Relaxed structures: TiPdP

The outermost plane of Ti on both faces of a (001) film of TiPdP was replaced by V, Zr or Hf. The film has 18 atoms in its cell. They relaxed, at the in-plane lattice that an earlier step gave it.

A (001) film of TiPdP, about 11 Å thick (on the ordered crystal's own axes), relaxed in PBEsol:
18
Lattice="6.2331 0 0 0 3.6875 0 0 0 22.7867" pbc="T T F"
Ti 2.972 2.766 6.675
P 4.597 0.922 6.8
Pd 0.962 0.922 7.236
Pd 5.354 2.766 8.176
P 1.534 2.766 8.689
Ti 3.318 0.922 9.015
Ti 0.228 0.922 10.117
P 4.678 2.766 10.427
Pd 2.168 2.766 10.982
Pd 4.065 0.922 11.804
P 1.555 0.922 12.359
Ti 6.005 2.766 12.67
Ti 2.915 2.766 13.772
P 4.699 0.922 14.097
Pd 0.879 0.922 14.611
Pd 5.271 2.766 15.55
P 1.636 2.766 15.987
Ti 3.261 0.922 16.111

A (001) film of TiPdP, about 11 Å thick (on the ordered crystal's own axes), with V for the outermost Ti, spin-polarized, relaxed in PBEsol:
18
Lattice="6.2331 0 0 0 3.6875 0 0 0 22.4361" pbc="T T F"
P 4.587 0.922 6.604
V 3.058 2.766 6.658
Pd 0.888 0.922 7.083
Pd 5.344 2.766 8.068
P 1.524 2.766 8.477
Ti 3.304 0.922 8.82
Ti 0.213 0.922 9.941
P 4.687 2.766 10.297
Pd 2.184 2.766 10.771
Pd 4.049 0.922 11.665
P 1.546 0.922 12.139
Ti 6.02 2.766 12.495
Ti 2.929 2.766 13.616
P 4.709 0.922 13.959
Pd 0.889 0.922 14.368
Pd 5.345 2.766 15.353
V 3.175 0.922 15.778
P 1.646 2.766 15.832

A (001) film of TiPdP, about 11 Å thick (on the ordered crystal's own axes), with Zr for the outermost Ti, relaxed in PBEsol:
18
Lattice="6.2331 0 0 0 3.6875 0 0 0 22.4361" pbc="T T F"
Zr 2.905 2.766 6.315
P 4.702 0.922 6.575
Pd 0.921 0.922 7.011
Pd 5.332 2.766 8.004
P 1.517 2.766 8.541
Ti 3.311 0.922 8.821
Ti 0.232 0.922 9.933
P 4.677 2.766 10.25
Pd 2.173 2.766 10.819
Pd 4.06 0.922 11.617
P 1.556 0.922 12.186
Ti 6.001 2.766 12.503
Ti 2.922 2.766 13.615
P 4.716 0.922 13.895
Pd 0.901 0.922 14.432
Pd 5.312 2.766 15.425
P 1.531 2.766 15.861
Zr 3.329 0.922 16.121

A (001) film of TiPdP, about 11 Å thick (on the ordered crystal's own axes), with Hf for the outermost Ti, relaxed in PBEsol:
18
Lattice="6.2331 0 0 0 3.6875 0 0 0 22.4361" pbc="T T F"
Hf 2.895 2.766 6.345
P 4.7 0.922 6.556
Pd 0.946 0.922 6.978
Pd 5.331 2.766 7.994
P 1.514 2.766 8.552
Ti 3.31 0.922 8.823
Ti 0.235 0.922 9.921
P 4.683 2.766 10.247
Pd 2.172 2.766 10.827
Pd 4.061 0.922 11.609
P 1.55 0.922 12.189
Ti 5.998 2.766 12.515
Ti 2.924 2.766 13.613
P 4.72 0.922 13.884
Pd 0.902 0.922 14.442
Pd 5.287 2.766 15.458
P 1.533 2.766 15.88
Hf 3.338 0.922 16.091
